Relaxed structures: VO

In VO, every V atom was replaced by Nb or Ta. Each began in the structure of VO, and the atoms and the lattice relaxed within its symmetry.

VO (I-4m2), spin-polarized, unstable to distortion according to a learned potential, relaxed in r2SCAN (our DFT code) (doubtful):
{"group": "I-4m2", "cell": {"a": 3.106, "c": 4.863}, "sites": [["O", "2d", 0, 0.5, 0.75], ["V", "2a", 0, 0, 0]]}

VO (I-4m2), spin-polarized, unstable to distortion according to a learned potential, relaxed in PBEsol (our DFT code):
{"group": "I-4m2", "cell": {"a": 3.038, "c": 4.858}, "sites": [["O", "2d", 0, 0.5, 0.75], ["V", "2a", 0, 0, 0]]}

VO (I-4m2), spin-polarized, unstable to distortion according to a learned potential, relaxed in BEEF-vdW (VASP):
{"group": "I-4m2", "cell": {"a": 3.106, "c": 4.972}, "sites": [["O", "2d", 0, 0.5, 0.75], ["V", "2a", 0, 0, 0]]}

NbO (I-4m2), relaxed in r2SCAN (our DFT code) (doubtful):
{"group": "I-4m2", "cell": {"a": 2.799, "c": 6.436}, "sites": [["Nb", "2a", 0, 0, 0], ["O", "2d", 0, 0.5, 0.75]]}

NbO (I-4m2), relaxed in PBEsol (our DFT code):
{"group": "I-4m2", "cell": {"a": 2.816, "c": 6.266}, "sites": [["Nb", "2a", 0, 0, 0], ["O", "2d", 0, 0.5, 0.75]]}

NbO (I-4m2), relaxed in BEEF-vdW (VASP):
{"group": "I-4m2", "cell": {"a": 2.837, "c": 6.43}, "sites": [["Nb", "2a", 0, 0, 0], ["O", "2d", 0, 0.5, 0.75]]}

TaO (I-4m2), relaxed in r2SCAN (our DFT code) (doubtful):
{"group": "I-4m2", "cell": {"a": 2.799, "c": 6.441}, "sites": [["O", "2d", 0, 0.5, 0.75], ["Ta", "2a", 0, 0, 0]]}

TaO (I-4m2), relaxed in PBEsol (our DFT code):
{"group": "I-4m2", "cell": {"a": 2.842, "c": 6.204}, "sites": [["O", "2d", 0, 0.5, 0.75], ["Ta", "2a", 0, 0, 0]]}

TaO (I-4m2), relaxed in BEEF-vdW (VASP):
{"group": "I-4m2", "cell": {"a": 2.844, "c": 6.442}, "sites": [["O", "2d", 0, 0.5, 0.75], ["Ta", "2a", 0, 0, 0]]}

TaO (I-4m2), held on the lattice of VO, relaxed in r2SCAN (our DFT code) (doubtful):
{"group": "I-4m2", "cell": {"a": 3.106, "c": 4.863}, "sites": [["O", "2d", 0, 0.5, 0.75], ["Ta", "2a", 0, 0, 0]]}

TaO (I-4m2), held on the lattice of VO, relaxed in PBEsol (our DFT code):
{"group": "I-4m2", "cell": {"a": 3.038, "c": 4.858}, "sites": [["O", "2d", 0, 0.5, 0.75], ["Ta", "2a", 0, 0, 0]]}

TaO (I-4m2), held on the lattice of VO, relaxed in BEEF-vdW (VASP):
{"group": "I-4m2", "cell": {"a": 3.106, "c": 4.972}, "sites": [["O", "2d", 0, 0.5, 0.75], ["Ta", "2a", 0, 0, 0]]}
